Crystal record: PbGeAs4Te8 (Cm)

PbGeAs4Te8 was built from GeAs2Te4 (R-3m) by rearranging the Ge and As atoms into a pattern of space group R3m, then replacing 50% of the Ge by Pb in an ordered pattern.

How was it computed?
VASP relaxed the cell in r2SCAN+rVV10, with PBE PAW potentials (Ge_d, As, Te, Pb_d), a 500 eV cutoff, Gaussian smearing of 0.02 eV.

Computing times, on virtual CPUs of a shared Intel Xeon server
Method | k-points | One run
r2SCAN+rVV10 (VASP) | 6×4×6 | 4.2 min on 12 CPUs
TPSS (VASP) | 6×4×6 | 12 min on 2 CPUs
HSE06 (VASP) | 4×2×4 | 17 min on 16 CPUs
One run is the wall time to compute the 14-atom cell from scratch, at fixed geometry with those k-points, plus any analysis of its bands, orbitals and charges, which differs between methods.

Spin-orbit coupling is left out of the properties listed below, though the crystal holds Pb and Te. A review of the runs doubts the band gap from r2SCAN+rVV10 (VASP), TPSS (VASP) and HSE06 (VASP), as the k-points may have missed a band edge, or a crossing of bands.

Where are the atoms?
data_PbGeAs4Te8
_symmetry_space_group_name_H-M 'Cm'
_symmetry_Int_Tables_number 8
_cell_length_a 27.873
_cell_length_b 4.128
_cell_length_c 7.202
_cell_angle_alpha 90
_cell_angle_beta 94.37
_cell_angle_gamma 90
loop_
_atom_site_label
_atom_site_fract_x
_atom_site_fract_y
_atom_site_fract_z
As1 0.4862 0 0.4773
As2 0.0079 0 0
Pb1 0.6389 0 0.217
Ge1 0.1488 0 0.7355
As3 0.3571 0 0.7772
As4 0.8696 0 0.2945
Te1 0.699 0 0.5871
Te2 0.2041 0 0.0627
Te3 0.3089 0 0.4365
Te4 0.8077 0 0.9396
Te5 0.9301 0 0.637
Te6 0.4324 0 0.1445
Te7 0.0513 0 0.3507
Te8 0.5581 0 0.8405

Ge has 3 Te at 2.72 to 2.75 Å.

What does the calculation predict?
Property | r2SCAN+rVV10
Band gap (eV) | 0.02
Formation energy (eV/atom) | −0.046
Volume per atom (Å³) | 29.51

The r2SCAN+rVV10 gap is so narrow that the bands may be crossed or inverted.